Relaxed structures: Rh6B2Sn5

In Rh6B2Sn5, one B atom in 4 (site 1 of 2) was replaced by C or O. All runs used one cell of 26 atoms, in which the atoms and the lattice relaxed.

C substituting for B (site 1 of 2) in Rh6B2Sn5 (P-62m), 1 in 4, relaxed in PBEsol (VASP):
{"group": "P-62m", "cell": {"a": 6.589, "c": 11.058}, "sites": [["B", "1b", 0, 0, 0.5], ["B", "2e", 0, 0, 0.2536], ["C", "1a", 0, 0, 0], ["Rh", "6i", 0, 0.2462, 0.1222], ["Rh", "6i", 0, 0.2523, 0.3762], ["Sn", "2c", "1/3", "2/3", 0], ["Sn", "2d", "1/3", "2/3", 0.5], ["Sn", "6i", 0, 0.5947, 0.2494]]}

O substituting for B (site 1 of 2) in Rh6B2Sn5 (P-62m), 1 in 4, relaxed in PBEsol (VASP):
{"group": "P-62m", "cell": {"a": 6.58, "c": 11.115}, "sites": [["B", "1b", 0, 0, 0.5], ["B", "2e", 0, 0, 0.2479], ["O", "1a", 0, 0, 0], ["Rh", "6i", 0, 0.2509, 0.3765], ["Rh", "6i", 0, 0.2625, 0.1242], ["Sn", "2c", "1/3", "2/3", 0], ["Sn", "2d", "1/3", "2/3", 0.5], ["Sn", "6i", 0, 0.5966, 0.252]]}
